Relaxed structures: HfGeSi2O8

One point defect at a time was put into HfGeSi2O8: O vacancy (next to 1 Ge, 1 Hf and 1 Si); O vacancy (next to 2 Si). The perfect cell has 36 atoms. Its lattice was held, and the atoms relaxed.

HfGeSi2O8 (Immm), relaxed in HSE06:
{"group": "Immm", "cell": {"a": 5.749, "b": 6.144, "c": 6.352}, "sites": [["Ge", "2a", 0, 0, 0], ["Hf", "2b", 0, 0.5, 0.5], ["O", "4i", 0, 0, 0.3181], ["O", "4j", 0, 0.5, 0.179], ["O", "8n", 0.2314, 0.2117, 0], ["Si", "4f", 0.2421, 0.5, 0]]}

A neutral O vacancy (next to 1 Ge, 1 Hf and 1 Si) in HfGeSi2O8 (Immm), 36-atom cell, relaxed in HSE06:
35
Lattice="0 0 -6.1439 0 6.3516 0 8.6231 -3.1758 3.072" pbc="T T T"
O 1.309 0 -4.856
O 1.659 3.176 -4.373
O 4.376 3.176 -4.382
Hf 0.056 3.176 -3.184
O 5.725 -1.146 -3.071
Si 1.405 0 -3.079
Si 4.32 0 -3.08
Si 7.126 0 -3.108
O 2.854 1.128 -3.086
O 5.725 1.146 -3.071
O 2.854 5.224 -3.086
O 8.611 -1.157 -3.039
O 8.611 1.157 -3.039
Ge 2.988 3.176 -2.849
Hf 5.635 3.176 -2.83
O 7.327 3.176 -1.769
O 1.467 3.176 -1.725
O 1.312 0 -1.295
O 4.392 0 -1.311
O 7.06 0 -1.314
O 5.701 -2.042 -0.173
O 5.701 2.042 -0.173
O 2.964 2.055 -0.072
O 2.964 4.296 -0.072
O 8.607 -2.039 0.024
Hf 2.857 0 0.016
Ge 5.743 0 -0.036
O 8.607 2.039 0.024
Si 1.489 3.176 0.01
Si 7.246 3.176 0.02
Si 4.307 3.176 0.158
O 4.431 0 1.278
O 7.087 0 1.256
O 7.161 3.176 1.8
Ge 8.573 3.176 3.033

A neutral O vacancy (next to 1 Ge, 1 Hf and 1 Si) in HfGeSi2O8 (Immm), 36-atom cell, relaxed in PBEsol:
35
Lattice="0 0 -6.1713 0 6.3633 0 8.6494 -3.1817 3.0857" pbc="T T T"
O 1.32 0 -4.875
O 1.673 3.182 -4.396
O 4.407 3.182 -4.402
Hf 0.063 3.182 -3.229
O 5.743 -1.153 -3.085
Si 1.409 0 -3.09
Si 4.331 0 -3.09
Si 7.147 0 -3.126
O 2.863 1.132 -3.1
O 5.743 1.153 -3.085
O 2.863 5.231 -3.1
O 8.638 -1.158 -3.04
O 8.638 1.158 -3.04
Ge 2.999 3.182 -2.847
Hf 5.648 3.182 -2.835
O 7.343 3.182 -1.778
O 1.446 3.182 -1.735
O 1.327 0 -1.301
O 4.394 0 -1.316
O 7.082 0 -1.321
O 5.72 -2.045 -0.182
O 5.72 2.045 -0.182
O 2.972 2.054 -0.078
O 2.972 4.309 -0.078
O 8.633 -2.038 0.027
Hf 2.866 0 0.022
Ge 5.763 0 -0.031
O 8.633 2.038 0.027
Si 1.491 3.182 0.006
Si 7.266 3.182 0.022
Si 4.318 3.182 0.153
O 4.438 0 1.288
O 7.128 0 1.26
O 7.168 3.182 1.813
Ge 8.599 3.182 3.046

A neutral O vacancy (next to 1 Ge, 1 Hf and 1 Si) in HfGeSi2O8 (Immm), 36-atom cell, relaxed in r2SCAN:
35
Lattice="0 0 -6.1491 0 6.3592 0 8.6369 -3.1796 3.0745" pbc="T T T"
O 1.312 0 -4.858
O 1.665 3.18 -4.379
O 4.387 3.18 -4.386
Hf 0.058 3.18 -3.199
O 5.735 -1.15 -3.074
Si 1.407 0 -3.081
Si 4.328 0 -3.082
Si 7.136 0 -3.113
O 2.859 1.131 -3.091
O 5.735 1.15 -3.074
O 2.859 5.229 -3.091
O 8.625 -1.159 -3.038
O 8.625 1.159 -3.038
Ge 2.995 3.18 -2.85
Hf 5.639 3.18 -2.822
O 7.337 3.18 -1.769
O 1.463 3.18 -1.728
O 1.318 0 -1.297
O 4.394 0 -1.314
O 7.07 0 -1.317
O 5.709 -2.043 -0.174
O 5.709 2.043 -0.174
O 2.968 2.055 -0.071
O 2.968 4.304 -0.071
O 8.621 -2.039 0.025
Hf 2.861 0 0.019
Ge 5.753 0 -0.035
O 8.621 2.039 0.025
Si 1.491 3.18 0.007
Si 7.26 3.18 0.022
Si 4.312 3.18 0.157
O 4.437 0 1.281
O 7.105 0 1.257
O 7.168 3.18 1.802
Ge 8.586 3.18 3.036

A neutral O vacancy (next to 2 Si) in HfGeSi2O8 (Immm), 36-atom cell, relaxed in HSE06:
{"group": "Imm2", "cell": {"a": 6.144, "b": 17.246, "c": 6.352}, "sites": [["Ge", "2a", 0, 0, 0.0114], ["Ge", "4d", 0, 0.3347, 0.9965], ["Hf", "2b", 0, 0.5, 0.0798], ["Hf", "4d", 0, 0.1672, 0.9889], ["O", "2a", 0, 0, 0.3153], ["O", "2a", 0, 0, 0.6782], ["O", "2b", 0, 0.5, 0.6939], ["O", "4d", 0, 0.1628, 0.3132], ["O", "4d", 0, 0.1664, 0.6703], ["O", "4d", 0, 0.3281, 0.3113], ["O", "4d", 0, 0.3362, 0.6817], ["O", "8e", 0.2085, 0.4136, 0.006], ["O", "8e", 0.2117, 0.0762, 0.9949], ["O", "8e", 0.2121, 0.2568, 0.9919], ["Si", "4d", 0, 0.0844, 0.4966], ["Si", "4d", 0, 0.2459, 0.4841], ["Si", "4d", 0, 0.4222, 0.5222]]}

A neutral O vacancy (next to 2 Si) in HfGeSi2O8 (Immm), 36-atom cell, relaxed in PBEsol:
{"group": "Imm2", "cell": {"a": 6.171, "b": 17.299, "c": 6.363}, "sites": [["Ge", "2a", 0, 0, 0.9913], ["Ge", "4d", 0, 0.3347, 0.0035], ["Hf", "2b", 0, 0.5, 0.9209], ["Hf", "4d", 0, 0.1672, 0.01], ["O", "2a", 0, 0, 0.3211], ["O", "2a", 0, 0, 0.6845], ["O", "2b", 0, 0.5, 0.3064], ["O", "4d", 0, 0.1631, 0.6867], ["O", "4d", 0, 0.1663, 0.3284], ["O", "4d", 0, 0.3288, 0.6876], ["O", "4d", 0, 0.3356, 0.3186], ["O", "8e", 0.2086, 0.4142, 0.9943], ["O", "8e", 0.2115, 0.0768, 0.006], ["O", "8e", 0.2122, 0.2564, 0.0073], ["Si", "4d", 0, 0.0844, 0.5038], ["Si", "4d", 0, 0.2463, 0.5135], ["Si", "4d", 0, 0.4221, 0.4808]]}

A neutral O vacancy (next to 2 Si) in HfGeSi2O8 (Immm), 36-atom cell, relaxed in r2SCAN:
{"group": "Imm2", "cell": {"a": 6.149, "b": 17.274, "c": 6.359}, "sites": [["Ge", "2a", 0, 0, 0.0107], ["Ge", "4d", 0, 0.3348, 0.9966], ["Hf", "2b", 0, 0.5, 0.085], ["Hf", "4d", 0, 0.1673, 0.9878], ["O", "2a", 0, 0, 0.3154], ["O", "2a", 0, 0, 0.679], ["O", "2b", 0, 0.5, 0.6966], ["O", "4d", 0, 0.1625, 0.3121], ["O", "4d", 0, 0.1663, 0.6699], ["O", "4d", 0, 0.3273, 0.3095], ["O", "4d", 0, 0.3366, 0.6819], ["O", "8e", 0.2085, 0.414, 0.0069], ["O", "8e", 0.2119, 0.0764, 0.995], ["O", "8e", 0.2125, 0.2567, 0.9909], ["Si", "4d", 0, 0.0842, 0.4962], ["Si", "4d", 0, 0.2456, 0.4821], ["Si", "4d", 0, 0.4227, 0.5249]]}
